Relaxed structures: LiO

In LiO, every Li atom was replaced by K, Rb or Cs. Each began in the structure of LiO, and the atoms and the lattice relaxed within its symmetry.

LiO (P63/mmc), relaxed in SCAN (VASP):
{"group": "P6_3/mmc", "cell": {"a": 3.098, "c": 7.565}, "sites": [["Li", "2a", 0, 0, 0], ["Li", "2c", "1/3", "2/3", 0.25], ["O", "4f", "1/3", "2/3", 0.648]]}

LiO (P63/mmc), relaxed in rev-vdW-DF2 (CP2K):
{"group": "P6_3/mmc", "cell": {"a": 3.142, "c": 7.665}, "sites": [["Li", "2a", 0, 0, 0], ["Li", "2c", "1/3", "2/3", 0.25], ["O", "4f", "1/3", "2/3", 0.6481]]}

KO (P63/mmc), relaxed in PBEsol (VASP):
{"group": "P6_3/mmc", "cell": {"a": 4.28, "c": 8.911}, "sites": [["K", "2a", 0, 0, 0], ["K", "2c", "1/3", "2/3", 0.25], ["O", "4f", "1/3", "2/3", 0.6645]]}

KO (P63/mmc), relaxed in LDA (GPAW):
{"group": "P6_3/mmc", "cell": {"a": 4.195, "c": 8.483}, "sites": [["K", "2a", 0, 0, 0], ["K", "2c", "1/3", "2/3", 0.25], ["O", "4f", "1/3", "2/3", 0.6618]]}

KO (P63/mmc), relaxed in SCAN (VASP):
{"group": "P6_3/mmc", "cell": {"a": 4.304, "c": 8.696}, "sites": [["K", "2a", 0, 0, 0], ["K", "2c", "1/3", "2/3", 0.25], ["O", "4f", "1/3", "2/3", 0.6612]]}

KO (P63/mmc), relaxed in rev-vdW-DF2 (CP2K):
{"group": "P6_3/mmc", "cell": {"a": 4.308, "c": 8.896}, "sites": [["K", "2a", 0, 0, 0], ["K", "2c", "1/3", "2/3", 0.25], ["O", "4f", "1/3", "2/3", 0.6622]]}

RbO (P63/mmc), unstable to distortion according to a learned potential, relaxed in SCAN (VASP):
{"group": "P6_3/mmc", "cell": {"a": 4.574, "c": 9.004}, "sites": [["O", "4f", "1/3", "2/3", 0.6644], ["Rb", "2a", 0, 0, 0], ["Rb", "2c", "1/3", "2/3", 0.25]]}

RbO (P63/mmc), unstable to distortion according to a learned potential, relaxed in rev-vdW-DF2 (CP2K):
{"group": "P6_3/mmc", "cell": {"a": 4.594, "c": 9.164}, "sites": [["O", "4f", "1/3", "2/3", 0.6649], ["Rb", "2a", 0, 0, 0], ["Rb", "2c", "1/3", "2/3", 0.25]]}

CsO (P63/mmc), unstable to distortion according to a learned potential, relaxed in PBEsol (VASP):
{"group": "P6_3/mmc", "cell": {"a": 4.788, "c": 9.872}, "sites": [["Cs", "2a", 0, 0, 0], ["Cs", "2c", "1/3", "2/3", 0.25], ["O", "4f", "1/3", "2/3", 0.6737]]}

CsO (P63/mmc), unstable to distortion according to a learned potential, relaxed in SCAN (VASP):
{"group": "P6_3/mmc", "cell": {"a": 4.852, "c": 9.845}, "sites": [["Cs", "2a", 0, 0, 0], ["Cs", "2c", "1/3", "2/3", 0.25], ["O", "4f", "1/3", "2/3", 0.6722]]}

CsO (P63/mmc), unstable to distortion according to a learned potential, relaxed in rev-vdW-DF2 (CP2K):
{"group": "P6_3/mmc", "cell": {"a": 4.883, "c": 9.878}, "sites": [["Cs", "2a", 0, 0, 0], ["Cs", "2c", "1/3", "2/3", 0.25], ["O", "4f", "1/3", "2/3", 0.6716]]}
